Relaxed structures: LuAlH6

Hydrostatic pressure was applied to LuAlH6. The atoms and the lattice relaxed at each pressure.

LuAlH6 (R-3m), relaxed in HSE06 (VASP):
{"group": "R-3m", "cell": {"a": 6.159, "c": 5.898}, "sites": [["Al", "3b", 0, 0, 0.5], ["H", "18h", 0.0872, 0.5436, 0.3511], ["Lu", "3a", 0, 0, 0]]}

LuAlH6 (R-3m), relaxed in rev-vdW-DF2 (VASP):
{"group": "R-3m", "cell": {"a": 6.131, "c": 5.889}, "sites": [["Al", "3b", 0, 0, 0.5], ["H", "18h", 0.0853, 0.5426, 0.352], ["Lu", "3a", 0, 0, 0]]}

LuAlH6 (R-3m), relaxed in optPBE-vdW (VASP):
{"group": "R-3m", "cell": {"a": 6.189, "c": 5.928}, "sites": [["Al", "3b", 0, 0, 0.5], ["H", "18h", 0.0867, 0.5434, 0.3497], ["Lu", "3a", 0, 0, 0]]}

LuAlH6 (R-3m), relaxed in r2SCAN+D4 (VASP):
{"group": "R-3m", "cell": {"a": 6.103, "c": 5.86}, "sites": [["Al", "3b", 0, 0, 0.5], ["H", "18h", 0.0867, 0.5433, 0.3516], ["Lu", "3a", 0, 0, 0]]}

LuAlH6 (R-3m), at 2 GPa, relaxed in HSE06 (VASP):
{"group": "R-3m", "cell": {"a": 6.103, "c": 5.866}, "sites": [["Al", "3b", 0, 0, 0.5], ["H", "18h", 0.0864, 0.5432, 0.3517], ["Lu", "3a", 0, 0, 0]]}

LuAlH6 (R-3m), at 2 GPa, relaxed in PBEsol (GPAW):
{"group": "R-3m", "cell": {"a": 6.022, "c": 5.816}, "sites": [["Al", "3b", 0, 0, 0.5], ["H", "18h", 0.0832, 0.5416, 0.3569], ["Lu", "3a", 0, 0, 0]]}

LuAlH6 (R-3m), at 2 GPa, relaxed in r2SCAN (VASP):
{"group": "R-3m", "cell": {"a": 6.079, "c": 5.846}, "sites": [["Al", "3b", 0, 0, 0.5], ["H", "18h", 0.0864, 0.5432, 0.3519], ["Lu", "3a", 0, 0, 0]]}

LuAlH6 (R-3m), at 2 GPa, relaxed in optPBE-vdW (VASP):
{"group": "R-3m", "cell": {"a": 6.13, "c": 5.892}, "sites": [["Al", "3b", 0, 0, 0.5], ["H", "18h", 0.086, 0.543, 0.3503], ["Lu", "3a", 0, 0, 0]]}

LuAlH6 (R-3m), at 2 GPa, relaxed in r2SCAN+D4 (VASP):
{"group": "R-3m", "cell": {"a": 6.048, "c": 5.83}, "sites": [["Al", "3b", 0, 0, 0.5], ["H", "18h", 0.086, 0.543, 0.3522], ["Lu", "3a", 0, 0, 0]]}

LuAlH6 (R-3m), at 4 GPa, relaxed in HSE06 (VASP):
{"group": "R-3m", "cell": {"a": 6.051, "c": 5.834}, "sites": [["Al", "3b", 0, 0, 0.5], ["H", "18h", 0.0858, 0.5429, 0.3523], ["Lu", "3a", 0, 0, 0]]}

LuAlH6 (R-3m), at 4 GPa, relaxed in PBEsol (GPAW):
{"group": "R-3m", "cell": {"a": 5.972, "c": 5.786}, "sites": [["Al", "3b", 0, 0, 0.5], ["H", "18h", 0.0827, 0.5414, 0.3575], ["Lu", "3a", 0, 0, 0]]}

LuAlH6 (R-3m), at 4 GPa, relaxed in r2SCAN (VASP):
{"group": "R-3m", "cell": {"a": 6.027, "c": 5.815}, "sites": [["Al", "3b", 0, 0, 0.5], ["H", "18h", 0.0858, 0.5429, 0.3524], ["Lu", "3a", 0, 0, 0]]}

LuAlH6 (R-3m), at 4 GPa, relaxed in optPBE-vdW (VASP):
{"group": "R-3m", "cell": {"a": 6.076, "c": 5.858}, "sites": [["Al", "3b", 0, 0, 0.5], ["H", "18h", 0.0854, 0.5427, 0.3509], ["Lu", "3a", 0, 0, 0]]}

LuAlH6 (R-3m), at 4 GPa, relaxed in r2SCAN+D4 (VASP):
{"group": "R-3m", "cell": {"a": 5.999, "c": 5.8}, "sites": [["Al", "3b", 0, 0, 0.5], ["H", "18h", 0.0854, 0.5427, 0.3528], ["Lu", "3a", 0, 0, 0]]}

LuAlH6 (R-3m), at 6 GPa, relaxed in HSE06 (VASP):
{"group": "R-3m", "cell": {"a": 6.004, "c": 5.805}, "sites": [["Al", "3b", 0, 0, 0.5], ["H", "18h", 0.0853, 0.5426, 0.3529], ["Lu", "3a", 0, 0, 0]]}

LuAlH6 (R-3m), at 6 GPa, relaxed in PBEsol (GPAW):
{"group": "R-3m", "cell": {"a": 5.927, "c": 5.758}, "sites": [["Al", "3b", 0, 0, 0.5], ["H", "18h", 0.0823, 0.5412, 0.3582], ["Lu", "3a", 0, 0, 0]]}

LuAlH6 (R-3m), at 6 GPa, relaxed in r2SCAN (VASP):
{"group": "R-3m", "cell": {"a": 5.981, "c": 5.787}, "sites": [["Al", "3b", 0, 0, 0.5], ["H", "18h", 0.0853, 0.5427, 0.3529], ["Lu", "3a", 0, 0, 0]]}

LuAlH6 (R-3m), at 6 GPa, relaxed in optPBE-vdW (VASP):
{"group": "R-3m", "cell": {"a": 6.028, "c": 5.826}, "sites": [["Al", "3b", 0, 0, 0.5], ["H", "18h", 0.0849, 0.5424, 0.3515], ["Lu", "3a", 0, 0, 0]]}

LuAlH6 (R-3m), at 6 GPa, relaxed in r2SCAN+D4 (VASP):
{"group": "R-3m", "cell": {"a": 5.955, "c": 5.772}, "sites": [["Al", "3b", 0, 0, 0.5], ["H", "18h", 0.085, 0.5425, 0.3533], ["Lu", "3a", 0, 0, 0]]}

LuAlH6 (R-3m), at 8 GPa, relaxed in HSE06 (VASP):
{"group": "R-3m", "cell": {"a": 5.96, "c": 5.776}, "sites": [["Al", "3b", 0, 0, 0.5], ["H", "18h", 0.0848, 0.5424, 0.3534], ["Lu", "3a", 0, 0, 0]]}

LuAlH6 (R-3m), at 8 GPa, relaxed in PBEsol (GPAW):
{"group": "R-3m", "cell": {"a": 5.885, "c": 5.732}, "sites": [["Al", "3b", 0, 0, 0.5], ["H", "18h", 0.082, 0.541, 0.3588], ["Lu", "3a", 0, 0, 0]]}

LuAlH6 (R-3m), at 8 GPa, relaxed in r2SCAN (VASP):
{"group": "R-3m", "cell": {"a": 5.939, "c": 5.759}, "sites": [["Al", "3b", 0, 0, 0.5], ["H", "18h", 0.0849, 0.5424, 0.3535], ["Lu", "3a", 0, 0, 0]]}

LuAlH6 (R-3m), at 8 GPa, relaxed in rev-vdW-DF2 (VASP):
{"group": "R-3m", "cell": {"a": 5.934, "c": 5.763}, "sites": [["Al", "3b", 0, 0, 0.5], ["H", "18h", 0.0833, 0.5416, 0.3545], ["Lu", "3a", 0, 0, 0]]}

LuAlH6 (R-3m), at 8 GPa, relaxed in optPBE-vdW (VASP):
{"group": "R-3m", "cell": {"a": 5.983, "c": 5.797}, "sites": [["Al", "3b", 0, 0, 0.5], ["H", "18h", 0.0844, 0.5422, 0.3521], ["Lu", "3a", 0, 0, 0]]}

LuAlH6 (R-3m), at 8 GPa, relaxed in r2SCAN+D4 (VASP):
{"group": "R-3m", "cell": {"a": 5.915, "c": 5.746}, "sites": [["Al", "3b", 0, 0, 0.5], ["H", "18h", 0.0846, 0.5423, 0.3539], ["Lu", "3a", 0, 0, 0]]}
